Relaxed structures: Hf3ZrSSe7

In a sheet of Hf3ZrSSe7, every Zr atom was replaced by Ti, V or Sn. Each began in the structure of Hf3ZrSSe7, and the atoms and the in-plane lattice relaxed within its symmetry.

A sheet of Hf3ZrSSe7, relaxed in PBEsol (GPAW):
12
Lattice="3.7046 0 0 0 12.8228 0 0 0 16.2089" pbc="T T F"
Se 1.852 5.33 6.513
Se 0 8.548 6.498
Se 1.852 11.768 6.546
Se 0 2.137 6.551
Hf 0 -0.001 8.132
Hf 1.852 3.217 8.118
Hf 0 6.427 8.1
Zr 1.852 9.593 8.113
S 1.852 7.449 9.485
Se 1.852 1.078 9.703
Se 0 4.303 9.691
Se 0 10.676 9.702

A sheet of Hf3TiSSe7, relaxed in PBEsol (GPAW):
12
Lattice="3.645 0 0 0 12.6051 0 0 0 16.1951" pbc="T T F"
Se 0 2.061 6.543
Se 1.823 5.257 6.48
Se 0 8.509 6.535
Se 1.823 11.477 6.57
Hf 1.823 3.167 8.115
Hf 0 6.383 8.076
Ti 1.823 9.429 8.101
Hf 0 12.547 8.162
S 1.823 7.419 9.457
Se 0 10.376 9.645
Se 1.823 1.044 9.736
Se 0 4.265 9.696

A sheet of Hf3VSSe7, spin-polarized, relaxed in PBEsol (GPAW):
12
Lattice="3.6023 0 0 0 12.4465 0 0 0 16.1875" pbc="T T F"
Se 0 2.03 6.514
Se 1.801 5.224 6.482
Se 0 8.437 6.531
Se 1.801 11.296 6.526
Hf 1.801 3.131 8.106
Hf 0 6.353 8.107
V 1.801 9.305 8.093
Hf 0 12.34 8.136
S 1.801 7.367 9.503
Se 0 10.202 9.632
Se 1.801 1.006 9.728
Se 0 4.211 9.712

A sheet of Hf3SnSSe7, relaxed in PBEsol (GPAW):
12
Lattice="3.7148 0 0 0 12.9673 0 0 0 16.2209" pbc="T T F"
Se 1.857 11.929 6.398
Se 0 2.279 6.503
Se 0 8.504 6.58
Se 1.857 5.452 6.686
Hf 0 0.068 7.929
Sn 1.857 9.73 8.048
Hf 1.857 3.259 8.139
Hf 0 6.443 8.376
Se 1.857 1.019 9.586
S 1.857 7.546 9.641
Se 0 10.866 9.594
Se 0 4.224 9.79

A sheet of Hf3VSSe7, held on the lattice of Hf3ZrSSe7, spin-polarized, relaxed in PBEsol (GPAW):
12
Lattice="3.7088 0 0 0 12.8165 0 0 0 16.2089" pbc="T T F"
Se 1.854 5.379 6.53
Se 0 2.092 6.565
Se 0 8.694 6.601
Se 1.854 11.63 6.589
Hf 1.854 3.226 8.106
Hf 0 6.533 8.109
V 1.854 9.578 8.114
Hf 0 12.721 8.145
S 1.854 7.573 9.458
Se 0 10.507 9.581
Se 1.854 1.043 9.688
Se 0 4.332 9.667
